Relaxed structures: As2S5

In As2S5, one As atom in 8 was replaced by P or Sn. All runs used one cell of 28 atoms, in which the atoms and the lattice relaxed.

As2S5 (C2/c), relaxed in rVV10:
{"group": "C2/c", "cell": {"a": 14.288, "b": 8.546, "c": 6.347, "beta": 113.44}, "sites": [["As", "8f", 0.1289, 0.0884, 0.2695], ["S", "4e", 0, 0.0929, 0.75], ["S", "8f", 0.0407, 0.4173, 0.4195], ["S", "8f", 0.2292, 0.0783, 0.6681]]}

P substituting for As in As2S5 (C2/c), 1 in 8, relaxed in r2SCAN+D3(BJ):
28
Lattice="-0.1284 -8.6106 0.121 -4.9055 4.3159 -5.6551 9.2934 4.5556 -6.053" pbc="T T T"
S 3.7 5.322 -11.112
As 5.458 -0.428 -10.054
S 3.679 1.026 -10.119
S 4.1 5.139 -9.184
S 2.445 3.914 -8.339
S 5.954 -0.313 -7.788
S -1.002 3.777 -7.703
As 0.907 0.876 -7.29
S 2.738 -0.569 -7.239
P 4.341 0.878 -7.108
As -2.64 5.161 -7.018
S 6.504 3.837 -6.935
S -0.623 -0.637 -6.66
S 2.848 3.624 -6.426
S 1.432 -3.484 -5.222
S 4.878 0.84 -5.013
S -2.239 -3.545 -4.659
As 6.92 -4.873 -4.587
As -0.137 -0.726 -4.413
As 3.36 -0.667 -4.281
S 1.585 0.804 -4.331
S 5.263 -3.537 -3.876
S -1.747 0.694 -3.763
S 1.812 -3.634 -3.286
S 0.185 -4.878 -2.397
As -1.242 0.78 -1.508
S 0.547 -0.687 -1.437
S 0.608 -5.043 -0.471

P substituting for As in As2S5 (C2/c), 1 in 8, relaxed in rVV10:
28
Lattice="-0.1597 -8.5601 0.3817 -4.8179 4.441 -5.7689 9.443 4.7388 -6.4097" pbc="T T T"
S 3.914 5.673 -11.393
As 5.702 -0.121 -10.311
S 3.869 1.358 -10.282
S 4.317 5.373 -9.458
S 2.579 4.15 -8.651
S 6.155 -0.105 -7.966
S -0.796 3.949 -7.9
As 8.158 5.564 -7.855
S 2.866 -0.366 -7.388
As 0.973 1.113 -7.345
P 4.516 1.092 -7.26
S 6.593 3.987 -7.292
As -2.486 5.331 -7.179
S -0.587 -0.46 -6.765
S 2.979 3.768 -6.731
S 1.515 -3.254 -5.14
S 5.05 1.031 -5.13
As 6.965 -4.69 -4.631
S -2.123 -3.345 -4.504
As -0.102 -0.579 -4.464
As 3.499 -0.538 -4.432
S 1.681 0.975 -4.385
S 5.27 -3.34 -3.886
S -1.758 0.843 -3.772
S 1.885 -3.515 -3.19
S 0.175 -4.766 -2.357
S 0.563 -0.673 -1.482
S 0.587 -5.038 -0.419

Sn substituting for As in As2S5 (C2/c), 1 in 8, spin-polarized, relaxed in r2SCAN+D3(BJ):
28
Lattice="-0.2112 -8.4996 0.2863 -4.8863 4.3158 -5.8222 9.5695 4.7092 -6.3943" pbc="T T T"
S 3.983 5.567 -11.612
As 5.779 -0.185 -10.378
S 3.959 1.316 -10.295
S 4.263 5.241 -9.68
S 2.612 4.006 -9.055
S 6.427 0.129 -8.219
S -0.973 3.738 -8.038
S 2.645 -0.62 -7.521
Sn 4.367 1.136 -7.451
As 0.888 0.836 -7.405
S 3.269 3.373 -7.277
As -2.589 5.105 -7.291
S 6.715 4.286 -7.176
S -0.647 -0.693 -6.715
S 4.859 1.265 -5.012
S -2.213 -3.516 -4.788
S 1.462 -3.108 -4.807
As 7.089 -4.549 -4.688
As -0.113 -0.712 -4.477
As 3.514 -0.479 -4.495
S 1.602 0.821 -4.462
S 5.351 -3.384 -3.866
S -1.736 0.77 -3.765
S 1.88 -3.489 -2.947
S 0.27 -4.747 -2.273
S 0.516 -0.689 -1.46
As -1.186 0.882 -1.548
S 0.615 -4.943 -0.323

Sn substituting for As in As2S5 (C2/c), 1 in 8, spin-polarized, relaxed in rVV10:
28
Lattice="-0.1268 -8.4689 0.5041 -4.8182 4.4957 -5.8359 9.697 4.746 -6.7462" pbc="T T T"
S 4.13 5.774 -11.822
S 4.239 1.503 -10.452
S 4.421 5.446 -9.87
S 2.779 4.094 -9.265
S 6.67 0.117 -8.342
S -0.772 3.932 -8.096
S 2.794 -0.461 -7.625
Sn 4.625 1.277 -7.561
S 6.774 4.272 -7.553
As 1.036 1.074 -7.461
S 3.363 3.532 -7.423
As -2.439 5.306 -7.325
S -0.576 -0.476 -6.824
S 5.103 1.345 -5.067
As 7.191 -4.517 -4.779
S 1.631 -3.006 -4.777
S -1.991 -3.335 -4.552
As 3.654 -0.401 -4.596
As -0.038 -0.554 -4.529
S 1.743 0.996 -4.499
S 5.464 -3.245 -3.969
As -3.607 -4.799 -3.836
S -1.717 0.911 -3.779
S 1.982 -3.323 -2.862
S 0.376 -4.692 -2.225
S 0.532 -0.692 -1.515
As -1.224 0.914 -1.489
S 0.688 -4.921 -0.253
